Trigonal NiCoS2 from first principles

This crystal was derived from PtCoO2 (R-3m) by replacing Pt by Ni, then replacing O by S.

How was it computed?
Our DFT code relaxed the cell in r2SCAN, with our DFT code's soft PAW datasets, plane waves to 500 eV, Gaussian smearing of 0.1 eV. A copy was also relaxed with the hybrid HSE06 (our DFT code) and PBEsol (our DFT code).

Computing times, on virtual CPUs of a shared AMD EPYC server
Method | k-points | One run
r2SCAN (our DFT code) | 13×13×13 | 1.9 min on 1 CPU
PBEsol (our DFT code) | 13×13×13 | 52 s on 1 CPU
SCAN (VASP) | 13×13×13 | not given
HSE06 (our DFT code) | 11×11×11 | 67 s on 12 CPUs
RPA@PBEsol (VASP) | n/a | not given
PBEsol+DMFT (w2dynamics) | 12×12×12 | not given
One run is the wall time to compute the 4-atom cell from scratch, at fixed geometry with those k-points, plus any analysis of its bands, orbitals and charges, which differs between methods. The RPA's time for a cell covers about twenty starts of its program, on the primitive cell and several k-meshes, which count as one run. DMFT's k-points and times are for primitive cells, which can have fewer atoms, and one run covers its bands and all the iterations of its loop.

A machine-learned potential finds that this structure, once disturbed, distorts and gains at least 40 meV per atom. r2SCAN tends to overstate a metal's moments. The formation energy's elemental references include the S8 molecule. HSE06 tends to make a metal's bands too wide and its moments too large, so a GGA is often nearer to measurement. The density of states is a broadened average over interpolated bands, and can be 20% or more from the value at the Fermi level itself. The spins were started parallel, and another order may lie lower.

What does the calculation predict?
Property | r2SCAN | HSE06 | PBEsol
Formation energy (eV/atom) | −0.291 | −0.435 | −0.270
Spin moment per atom (μB) | 0.20 | 0.25 | 0.16
Volume per atom (Å³) | 15.39 | 16.26 | 14.63
Bulk modulus (GPa) | n/a | n/a | 118
Density of states at E_F (states/eV per atom) | 0.62 | 0.05 | 0.79

It has no band gap in r2SCAN, and the states at the Fermi level are mainly Ni d and S p. It has none in HSE06 either. Dynamical mean-field theory (PBEsol+DMFT in w2dynamics; U = 8.1 eV and J = 0.88 eV on Co d; U = 8.9 eV and J = 0.93 eV on Ni d; a static U of 3 eV on S p) describes the paramagnet at 600 K. Such results depend on U and J, and a gap is typically 0.6 eV off. The paramagnet is an insulator, whose states are 38% Co and Ni d just below the gap and 65% just above. It has a gap of about 0.3 eV and unscreened d moments of up to 1.0 μB.

What is known of its stability?
At 0 K, r2SCAN finds no imaginary vibration at the zone centre. The RPA's numerical error is about 5 meV per atom in a crystal with a clear gap and 15 in one without (40 in a magnetic metal), or at times three times that, so it doesn't resolve smaller differences. Its formation energies count from magnetic elements whose own energies can be 0.1 to 0.2 eV per atom off. In RPA@PBEsol (VASP), at the r2SCAN geometry and so with some strain energy, this crystal's formation energy from the elements is −0.259 eV/atom.

Where are the atoms?
The crystal is trigonal (R-3m). Its primitive cell in JSON:
{"lattice_angstrom": [[3.2741, 0.0, 0.0], [-1.637, -2.8354, 0.0], [0.0, 1.8903, -6.6303]], "species": ["S", "S", "Co", "Ni"], "fractional": [[0.6067, 0.2133, 0.82], [0.3933, 0.7867, 0.18], [0.0, 0.0, 0.0], [0.5, 0.0, 0.5]]}